Relaxed structures from a DFT study of Cl on C's site in SiC (F-43m)

They can include metastable forms, forms that only their symmetry keeps from distorting, and reference structures, such as a clean host or a free molecule. Many lattices were held, and may come from another functional.

A supercell with the defect (31 C, 1 Cl and 32 Si atoms, charge +3), relaxed in r2SCAN:
64
Lattice="0 8.7081 0 -8.7081 0 0 0 0 8.7081" pbc="T T T"
Si -4.335 0.002 0.002
Si -2.196 2.175 0.002
Si -8.706 4.374 0.002
Si -6.533 6.512 0.002
Cl -7.62 1.089 1.088
C -3.266 1.089 1.088
C -5.426 3.283 1.094
C -1.106 3.283 1.083
C -7.62 5.443 1.089
C -3.266 5.443 1.089
C -5.426 7.603 1.083
C -1.106 7.603 1.094
Si -2.196 0.002 2.175
Si -4.335 2.175 2.175
Si -6.533 4.374 2.175
Si -2.203 4.381 2.19
Si -8.706 6.512 2.175
Si -4.328 6.505 2.19
Si -0.221 2.398 2.398
Si -6.311 8.488 2.397
C -5.426 1.095 3.282
C -1.106 1.083 3.282
C -7.614 3.283 3.282
C -3.27 3.267 3.267
C -5.441 5.439 3.267
C -1.09 5.447 3.267
C -7.626 7.603 3.282
C -3.261 7.619 3.267
Si -8.706 0.003 4.373
Si -6.533 2.175 4.373
Si -2.203 2.191 4.38
Si -4.351 4.358 4.357
Si -0.013 4.381 4.38
Si -6.518 6.505 4.38
Si -2.18 6.528 4.357
Si -4.328 8.695 4.38
C -7.62 1.089 5.443
C -3.266 1.089 5.443
C -5.441 3.267 5.438
C -1.09 3.267 5.447
C -7.62 5.443 5.443
C -3.266 5.443 5.443
C -5.442 7.619 5.447
C -1.09 7.619 5.438
Si -6.533 0.002 6.512
Si -8.706 2.175 6.512
Si -4.328 2.191 6.505
Si -6.518 4.381 6.505
Si -2.18 4.358 6.528
Si -4.351 6.528 6.528
Si -0.013 6.505 6.505
Si -2.203 8.695 6.505
C -5.426 1.083 7.603
C -1.105 1.095 7.603
C -7.626 3.283 7.603
C -3.261 3.267 7.618
C -5.442 5.447 7.618
C -1.09 5.439 7.618
C -7.614 7.603 7.603
C -3.27 7.619 7.618
Si -6.311 2.398 8.488
Si -0.221 8.488 8.488
Si -4.328 4.381 8.695
Si -2.203 6.505 8.695

A supercell with the defect (107 C, 1 Cl and 108 Si atoms, charge +3), relaxed in r2SCAN:
216
Lattice="0 13.0622 0 -13.0622 0 0 0 0 13.0622" pbc="T T T"
Si -8.676 0.002 0.002
Si -2.209 2.175 0.002
Si -13.06 4.386 0.002
Si -10.887 10.854 0.002
Cl -11.972 1.09 1.087
C -7.612 1.089 1.089
C -3.273 1.088 1.089
C -9.776 3.286 1.093
C -5.443 3.268 1.089
C -1.109 3.286 1.084
C -11.974 5.45 1.089
C -7.608 5.454 1.094
C -3.277 5.454 1.084
C -9.794 7.62 1.089
C -5.443 7.62 1.089
C -1.091 7.619 1.089
C -11.974 9.789 1.089
C -7.609 9.785 1.084
C -3.277 9.785 1.094
C -9.777 11.953 1.084
C -5.443 11.971 1.089
C -1.109 11.953 1.094
Si -2.209 0.001 2.176
Si -8.676 2.176 2.175
Si -4.365 2.181 2.181
Si -10.887 4.386 2.175
Si -6.525 4.359 2.18
Si -2.22 4.397 2.191
Si -8.704 6.537 2.18
Si -4.362 6.539 2.181
Si -0.004 6.542 2.181
Si -10.881 8.697 2.181
Si -6.524 8.701 2.181
Si -2.182 8.702 2.181
Si -8.666 10.843 2.191
Si -4.361 10.88 2.181
Si 0.001 10.853 2.176
Si -6.521 13.058 2.181
Si -0.231 2.407 2.408
Si -10.655 12.831 2.408
C -9.777 1.093 3.286
C -5.443 1.088 3.268
C -1.109 1.083 3.286
C -11.97 3.286 3.286
C -7.62 3.266 3.266
C -3.273 3.27 3.27
C -9.797 5.442 3.266
C -5.444 5.445 3.268
C -1.093 5.449 3.27
C -11.974 7.619 3.268
C -7.618 7.618 3.268
C -3.268 7.62 3.268
C -9.793 9.79 3.27
C -5.442 9.794 3.268
C -1.089 9.797 3.266
C -11.979 11.953 3.286
C -7.613 11.969 3.27
C -3.266 11.973 3.266
Si 0.001 0.001 4.386
Si -10.887 2.175 4.386
Si -6.525 2.18 4.359
Si -2.22 2.191 4.397
Si -8.705 4.357 4.357
Si -4.363 4.364 4.364
Si -0.014 4.397 4.397
Si -10.882 6.537 4.359
Si -6.53 6.532 4.359
Si -2.187 6.54 4.364
Si -8.699 8.699 4.364
Si -4.355 8.707 4.359
Si -0.004 8.702 4.359
Si -10.872 10.842 4.397
Si -6.522 10.876 4.364
Si -2.181 10.882 4.358
Si -8.666 13.049 4.397
Si -4.361 13.059 4.359
C -9.797 3.266 5.442
C -5.444 3.267 5.445
C -1.093 3.27 5.45
C -7.621 5.442 5.442
C -3.268 5.445 5.445
C -9.795 7.618 5.445
C -5.443 7.619 5.444
C -1.091 7.62 5.445
C -7.618 9.794 5.445
C -3.266 9.797 5.443
C -9.793 11.969 5.45
C -5.442 11.972 5.445
C -1.089 11.973 5.443
C -11.974 1.088 5.45
C -7.609 1.094 5.454
C -3.277 1.083 5.454
C -11.969 5.454 5.454
C -11.98 9.785 5.454
Si -8.704 2.181 6.537
Si -4.362 2.181 6.539
Si -0.004 2.181 6.542
Si -10.882 4.359 6.537
Si -6.53 4.359 6.532
Si -2.187 4.364 6.54
Si -8.703 6.532 6.532
Si -4.357 6.534 6.534
Si -0.004 6.539 6.539
Si -10.881 8.701 6.539
Si -6.528 8.705 6.534
Si -2.182 8.707 6.532
Si -8.699 10.876 6.54
Si -4.355 10.881 6.532
Si -0.004 10.88 6.538
Si -10.881 13.058 6.542
Si -6.524 13.058 6.539
Si -2.182 13.059 6.538
C -9.794 1.088 7.62
C -5.443 1.088 7.62
C -1.091 1.088 7.62
C -11.974 3.268 7.62
C -7.618 3.267 7.619
C -3.268 3.267 7.621
C -9.795 5.445 7.619
C -5.443 5.443 7.62
C -1.091 5.445 7.621
C -11.974 7.62 7.62
C -7.619 7.62 7.62
C -3.267 7.619 7.62
C -9.795 9.794 7.621
C -5.443 9.796 7.62
C -1.091 9.794 7.619
C -11.974 11.971 7.62
C -7.618 11.972 7.621
C -3.268 11.972 7.619
Si -10.881 2.181 8.697
Si -6.523 2.182 8.7
Si -2.182 2.18 8.702
Si -8.698 4.364 8.699
Si -4.355 4.359 8.707
Si -0.003 4.359 8.702
Si -10.881 6.539 8.7
Si -6.528 6.534 8.705
Si -2.182 6.532 8.707
Si -8.703 8.707 8.707
Si -4.357 8.705 8.705
Si -0.004 8.701 8.701
Si -10.882 10.881 8.702
Si -6.53 10.881 8.707
Si -2.187 10.876 8.699
Si -8.704 13.059 8.702
Si -4.362 13.058 8.701
Si -0.004 13.058 8.698
C -11.974 1.089 9.789
C -7.608 1.083 9.786
C -3.277 1.094 9.786
C -9.792 3.27 9.79
C -5.442 3.267 9.795
C -1.089 3.266 9.797
C -7.617 5.445 9.794
C -3.265 5.442 9.798
C -11.979 5.454 9.786
C -9.795 7.621 9.795
C -5.443 7.62 9.796
C -1.091 7.618 9.795
C -11.969 9.785 9.786
C -7.621 9.797 9.798
C -3.268 9.794 9.795
C -9.797 11.974 9.797
C -5.444 11.972 9.795
C -1.093 11.969 9.79
Si -8.665 2.191 10.842
Si -10.871 4.398 10.842
Si -0.014 10.843 10.843
Si -2.22 13.049 10.843
Si -10.887 0.002 10.854
Si -13.06 2.176 10.854
Si -4.36 2.181 10.881
Si -6.522 4.364 10.875
Si -2.18 4.357 10.882
Si -8.698 6.541 10.875
Si -4.355 6.532 10.881
Si -0.003 6.537 10.881
Si -10.882 8.702 10.881
Si -6.53 8.707 10.881
Si -2.187 8.699 10.876
Si -8.705 10.882 10.882
Si -4.363 10.876 10.876
Si -6.525 13.059 10.881
C -9.776 1.084 11.953
C -5.443 1.088 11.971
C -1.109 1.093 11.954
C -11.978 3.286 11.953
C -7.613 3.27 11.969
C -3.265 3.266 11.974
C -9.792 5.45 11.969
C -5.442 5.445 11.972
C -1.089 5.442 11.974
C -11.974 7.62 11.972
C -7.618 7.621 11.972
C -3.268 7.618 11.972
C -9.797 9.797 11.974
C -5.444 9.794 11.972
C -1.093 9.79 11.97
C -11.97 11.953 11.954
C -7.62 11.974 11.974
C -3.273 11.969 11.97
Si -10.654 2.409 12.831
Si -0.231 12.831 12.832
Si -8.665 4.398 13.048
Si -2.22 10.842 13.049
Si -6.52 2.181 13.058
Si -4.36 4.359 13.059
Si -10.881 6.542 13.058
Si -6.523 6.539 13.058
Si -2.182 6.537 13.059
Si -8.704 8.702 13.059
Si -4.362 8.701 13.058
Si -0.004 8.697 13.058
Si -6.525 10.881 13.059
Si -4.365 13.058 13.058

A supercell with the defect (31 C, 1 Cl and 32 Si atoms, charge +3), relaxed in HSE06 with r2SCAN's correction to the forces for the k-mesh:
64
Lattice="0 8.6873 0 -8.6873 0 0 0 0 8.6873" pbc="T T T"
Si -4.324 0.003 0.002
Si -2.191 2.171 0.002
Si -8.685 4.364 0.002
Si -6.517 6.497 0.002
Cl -7.604 1.084 1.089
C -3.259 1.085 1.087
C -5.414 3.274 1.095
C -1.105 3.274 1.081
C -7.603 5.429 1.088
C -3.259 5.429 1.087
C -5.414 7.583 1.081
C -1.105 7.583 1.094
Si -2.191 0.003 2.17
Si -4.324 2.171 2.17
Si -6.517 4.364 2.17
Si -2.198 4.371 2.185
Si -8.685 6.497 2.17
Si -4.317 6.49 2.185
Si -0.22 2.394 2.392
Si -6.294 8.467 2.392
C -5.414 1.092 3.277
C -1.105 1.078 3.276
C -7.596 3.274 3.277
C -3.263 3.258 3.26
C -5.43 5.425 3.26
C -1.088 5.432 3.26
C -7.609 7.583 3.276
C -3.256 7.599 3.26
Si -4.34 4.348 4.347
Si -2.175 6.513 4.347
Si -8.685 0.003 4.362
Si -6.517 2.171 4.363
Si -2.198 2.186 4.37
Si -0.013 4.371 4.37
Si -6.502 6.49 4.37
Si -4.317 8.675 4.37
C -7.603 1.085 5.431
C -3.259 1.085 5.431
C -5.43 3.258 5.428
C -1.089 3.258 5.435
C -7.603 5.429 5.431
C -3.259 5.429 5.431
C -5.43 7.599 5.435
C -1.088 7.599 5.427
Si -6.517 0.003 6.496
Si -8.685 2.171 6.496
Si -4.317 2.185 6.489
Si -2.175 4.348 6.512
Si -6.502 4.371 6.489
Si -4.34 6.513 6.512
Si -0.013 6.49 6.489
Si -2.198 8.675 6.489
C -5.414 1.078 7.586
C -1.105 1.092 7.586
C -7.61 3.274 7.586
C -3.256 3.258 7.602
C -5.43 5.432 7.602
C -1.089 5.425 7.602
C -7.596 7.583 7.586
C -3.263 7.599 7.602
Si -6.295 2.393 8.467
Si -0.22 8.467 8.466
Si -4.317 4.371 8.674
Si -2.198 6.49 8.674

A supercell with the defect (31 C, 1 Cl and 32 Si atoms, charge +3), relaxed in PBEsol with r2SCAN's correction to the forces for the k-mesh:
64
Lattice="0 8.7165 0 -8.7165 0 0 0 0 8.7165" pbc="T T T"
Si -4.338 0.003 0.002
Si -2.198 2.178 0.002
Si -8.714 4.379 0.002
Si -6.539 6.519 0.002
Cl -7.628 1.089 1.09
C -3.27 1.089 1.091
C -5.431 3.286 1.1
C -1.109 3.286 1.082
C -7.628 5.447 1.091
C -3.27 5.447 1.091
C -5.431 7.608 1.082
C -1.11 7.607 1.101
Si -2.199 0.002 2.177
Si -4.338 2.178 2.177
Si -6.539 4.379 2.177
Si -2.204 4.385 2.192
Si -8.715 6.518 2.177
Si -4.332 6.513 2.192
Si -0.223 2.402 2.402
Si -6.315 8.494 2.402
C -5.431 1.098 3.288
C -1.11 1.079 3.289
C -7.619 3.286 3.288
C -3.274 3.269 3.271
C -5.448 5.443 3.271
C -1.092 5.45 3.272
C -7.638 7.607 3.289
C -3.267 7.625 3.272
Si -8.715 0.002 4.378
Si -6.539 2.178 4.378
Si -2.205 2.193 4.384
Si -4.354 4.363 4.361
Si -0.013 4.385 4.384
Si -6.524 6.512 4.384
Si -2.182 6.535 4.362
Si -4.332 8.704 4.384
C -7.628 1.089 5.449
C -3.27 1.088 5.449
C -5.448 3.269 5.446
C -7.629 5.447 5.449
C -3.27 5.447 5.449
C -1.092 7.625 5.446
C -1.092 3.269 5.453
C -5.448 7.625 5.453
Si -6.539 0.003 6.517
Si -8.714 2.178 6.517
Si -4.332 2.194 6.511
Si -6.523 4.385 6.511
Si -2.182 4.363 6.534
Si -4.354 6.535 6.534
Si -0.013 6.513 6.511
Si -2.204 8.704 6.511
C -5.431 1.079 7.61
C -1.109 1.098 7.61
C -7.637 3.286 7.61
C -3.267 3.269 7.627
C -1.092 5.443 7.627
C -5.448 5.45 7.627
C -7.619 7.608 7.61
C -3.274 7.625 7.627
Si -6.314 2.403 8.493
Si -0.223 8.494 8.494
Si -4.332 4.385 8.703
Si -2.205 6.512 8.703
